Relaxed structures: Cs3ReO4

In Cs3ReO4, one Cs atom in 12 (site 1 of 2) was replaced by Rb or Ba. All runs used one cell of 32 atoms, in which the atoms and the lattice relaxed.

Rb substituting for Cs (site 1 of 2) in Cs3ReO4 (I-42m), 1 in 12, relaxed in r2SCAN (VASP):
{"group": "I-4m2", "cell": {"a": 9.548, "c": 16.746}, "sites": [["Cs", "2b", 0, 0, 0.5], ["Cs", "2c", 0, 0.5, 0.25], ["Cs", "2d", 0, 0.5, 0.75], ["Cs", "16j", 0.2476, 0.2491, 0.1242], ["O", "8i", 0, 0.1865, 0.2754], ["O", "8i", 0, 0.1867, 0.7747], ["O", "8i", 0, 0.3114, 0.0198], ["O", "8i", 0, 0.3133, 0.5266], ["Rb", "2a", 0, 0, 0], ["Re", "4e", 0, 0, 0.2501], ["Re", "4f", 0, 0.5, 0.5021]]}

Rb substituting for Cs (site 1 of 2) in Cs3ReO4 (I-42m), 1 in 12, relaxed in PBEsol (Quantum ESPRESSO):
{"group": "I-4m2", "cell": {"a": 9.404, "c": 16.673}, "sites": [["Cs", "2b", 0, 0, 0.5], ["Cs", "2c", 0, 0.5, 0.25], ["Cs", "2d", 0, 0.5, 0.75], ["Cs", "16j", 0.2478, 0.2495, 0.1243], ["O", "8i", 0, 0.1881, 0.276], ["O", "8i", 0, 0.1882, 0.7759], ["O", "8i", 0, 0.3101, 0.021], ["O", "8i", 0, 0.3117, 0.5276], ["Rb", "2a", 0, 0, 0], ["Re", "4e", 0, 0, 0.2499], ["Re", "4f", 0, 0.5, 0.5021]]}

Ba substituting for Cs (site 1 of 2) in Cs3ReO4 (I-42m), 1 in 12, spin-polarized, relaxed in r2SCAN (VASP):
{"group": "I-4m2", "cell": {"a": 9.438, "c": 16.715}, "sites": [["Ba", "2a", 0, 0, 0], ["Cs", "2b", 0, 0, 0.5], ["Cs", "2c", 0, 0.5, 0.25], ["Cs", "2d", 0, 0.5, 0.75], ["Cs", "16j", 0.2443, 0.2478, 0.3782], ["O", "8i", 0, 0.1872, 0.2675], ["O", "8i", 0, 0.1889, 0.784], ["O", "8i", 0, 0.2968, 0.0055], ["O", "8i", 0, 0.3081, 0.5141], ["Re", "4e", 0, 0, 0.2402], ["Re", "4f", 0, 0.5, 0.5007]]}

Ba substituting for Cs (site 1 of 2) in Cs3ReO4 (I-42m), 1 in 12, spin-polarized, relaxed in PBEsol (Quantum ESPRESSO):
{"group": "I-4m2", "cell": {"a": 9.317, "c": 16.521}, "sites": [["Ba", "2a", 0, 0, 0], ["Cs", "2b", 0, 0, 0.5], ["Cs", "2c", 0, 0.5, 0.25], ["Cs", "2d", 0, 0.5, 0.75], ["Cs", "16j", 0.2449, 0.2483, 0.3785], ["O", "8i", 0, 0.1883, 0.2693], ["O", "8i", 0, 0.1903, 0.784], ["O", "8i", 0, 0.2963, 0.0057], ["O", "8i", 0, 0.3068, 0.5168], ["Re", "4e", 0, 0, 0.2408], ["Re", "4f", 0, 0.5, 0.5013]]}
